Relaxed structures: In4GaP5

In In4GaP5, every P atom was replaced by N or As. Each began in the structure of In4GaP5, and the atoms and the lattice relaxed within its symmetry.

In4GaP5 (I-4), relaxed in PBEsol0+SOC (our DFT code):
{"group": "I-4", "cell": {"a": 9.096, "c": 5.759}, "sites": [["Ga", "2d", 0, 0.5, 0.75], ["In", "8g", 0.1009, 0.7962, 0.2504], ["P", "2b", 0, 0, 0.5], ["P", "8g", 0.094, 0.3089, 0.9844]]}

In4GaP5 (I-4), relaxed in rev-vdW-DF2 (CP2K):
{"group": "I-4", "cell": {"a": 9.272, "c": 5.873}, "sites": [["Ga", "2d", 0, 0.5, 0.75], ["In", "8g", 0.1007, 0.7958, 0.2508], ["P", "2b", 0, 0, 0.5], ["P", "8g", 0.0938, 0.3091, 0.9835]]}

In4GaN5 (I-4), relaxed in r2SCAN+SOC (our DFT code):
{"group": "I-4", "cell": {"a": 7.732, "c": 4.901}, "sites": [["Ga", "2d", 0, 0.5, 0.75], ["In", "8g", 0.1021, 0.7956, 0.2503], ["N", "2b", 0, 0, 0.5], ["N", "8g", 0.0912, 0.3127, 0.9794]]}

In4GaN5 (I-4), relaxed in PBEsol0+SOC (our DFT code):
{"group": "I-4", "cell": {"a": 7.651, "c": 4.849}, "sites": [["Ga", "2d", 0, 0.5, 0.75], ["In", "8g", 0.102, 0.7957, 0.2503], ["N", "2b", 0, 0, 0.5], ["N", "8g", 0.0915, 0.3121, 0.9802]]}

In4GaAs5 (I-4), relaxed in r2SCAN+SOC (our DFT code):
{"group": "I-4", "cell": {"a": 9.509, "c": 6.02}, "sites": [["As", "2b", 0, 0, 0.5], ["As", "8g", 0.0941, 0.3087, 0.9844], ["Ga", "2d", 0, 0.5, 0.75], ["In", "8g", 0.1008, 0.7961, 0.2507]]}

In4GaAs5 (I-4), relaxed in PBEsol0+SOC (our DFT code):
{"group": "I-4", "cell": {"a": 9.408, "c": 5.956}, "sites": [["As", "2b", 0, 0, 0.5], ["As", "8g", 0.0943, 0.3083, 0.985], ["Ga", "2d", 0, 0.5, 0.75], ["In", "8g", 0.1007, 0.7963, 0.2505]]}

In4GaAs5 (I-4), held on the lattice of In4GaP5, relaxed in r2SCAN+SOC (our DFT code):
{"group": "I-4", "cell": {"a": 9.185, "c": 5.815}, "sites": [["As", "2b", 0, 0, 0.5], ["As", "8g", 0.094, 0.3087, 0.9828], ["Ga", "2d", 0, 0.5, 0.75], ["In", "8g", 0.1002, 0.7953, 0.2504]]}

In4GaAs5 (I-4), held on the lattice of In4GaP5, relaxed in PBEsol0+SOC (our DFT code):
{"group": "I-4", "cell": {"a": 9.096, "c": 5.759}, "sites": [["As", "2b", 0, 0, 0.5], ["As", "8g", 0.0944, 0.3085, 0.9834], ["Ga", "2d", 0, 0.5, 0.75], ["In", "8g", 0.1001, 0.7955, 0.2501]]}
